CsKCaBrI3 (Imm2)

This crystal was built from Cs2CaClI3 (Immm) by replacing 50% of the Cs by Rb in an ordered pattern, then replacing Cl by Br, then replacing Rb by K.

We optimised the atoms and lattice with plane-wave HSE06 in our DFT code, keeping the symmetry. For comparison we relaxed it with r2SCAN (our DFT code) and the machine-learned potential MACE-MPA-0.

Computing times, on virtual CPUs of a shared AMD EPYC server
Method | k-points | One run
HSE06 (our DFT code) | 4×4×4 | 2.1 min on 2 CPUs
r2SCAN (our DFT code) | 4×4×4 | 78 s on 1 CPU
TPSS (VASP) | 4×4×4 | not given
HISS (our DFT code) | 3×3×3 | 93 s on 2 CPUs
HSE06+BSE (VASP) | 4×4×4 | not given
MACE-MPA-0 | n/a | under 1 s on 1 CPU
One run is the wall time to compute the 7-atom cell from scratch, at fixed geometry with those k-points, plus any analysis of its bands, orbitals and charges, which differs between methods. Semilocal runs correct the energies, forces and stresses of HISS (our DFT code) for a coarse k-mesh, and a single run's time leaves them out. The time of a method with +BSE in its name includes its semilocal bands and screening, but not the run whose gap it borrows.

A machine-learned potential finds that this structure, once disturbed, distorts and gains at least 11 meV per atom. Spin-orbit coupling is left out of the properties listed below, though the crystal holds I. The formation energy's elemental references include the Br2 molecule and the I2 molecule.

The crystal is orthorhombic (Imm2). Its primitive cell in POSCAR format:
CsKCaBrI3
1.0
-5.6674 0 0
0 6.1377 0
2.8337 -3.0689 -9.4544
Br Ca I K Cs
1 1 3 1 1
Direct
0.4965 0.9965 0.9929
0.9983 0.9983 0.9967
0.0085 0.5085 0.017
0.8317 0.8317 0.6634
0.1628 0.1628 0.3256
0.6418 0.6418 0.2835
0.3604 0.3604 0.7209

Band gap (eV): HSE06 gives 4.71, r2SCAN gives 4.42
Formation energy (eV/atom): HSE06 gives −1.859, r2SCAN gives −2.001, MACE-MPA-0 gives −1.786
Volume per atom (Å³): HSE06 gives 46.98, r2SCAN gives 46.28, MACE-MPA-0 gives 47.57
Harmonic-mean electron mass (m_e): r2SCAN gives 0.363
Highest TO phonon at Γ (cm⁻¹): HSE06 gives 210, r2SCAN gives 221, MACE-MPA-0 gives 185

In HSE06 the gap is indirect. LDA in the program GPAW disagrees on the volume per atom, giving 41.56 Å³. OFR2 in the program VASP has no result, as it failed a test of convergence. Excitons were added by the Bethe-Salpeter equation (HSE06+BSE, in VASP), on PBEsol bands moved rigidly to the gap of HSE06. The equation's k-mesh and limited bands can put its refractive index 5% off, or 10% near the absorption edge. HSE06's gap is often 1 to 3 eV too narrow in a wide-gap crystal, and about 1 eV in a thin film, which puts the excitons too low by as much, and an index up to 15% too high. In HSE06+BSE, the mean refractive index at 589 nm is 1.98.

At 0 K, HSE06 finds it unstable, with imaginary vibration at the zone centre (down to 42i cm⁻¹).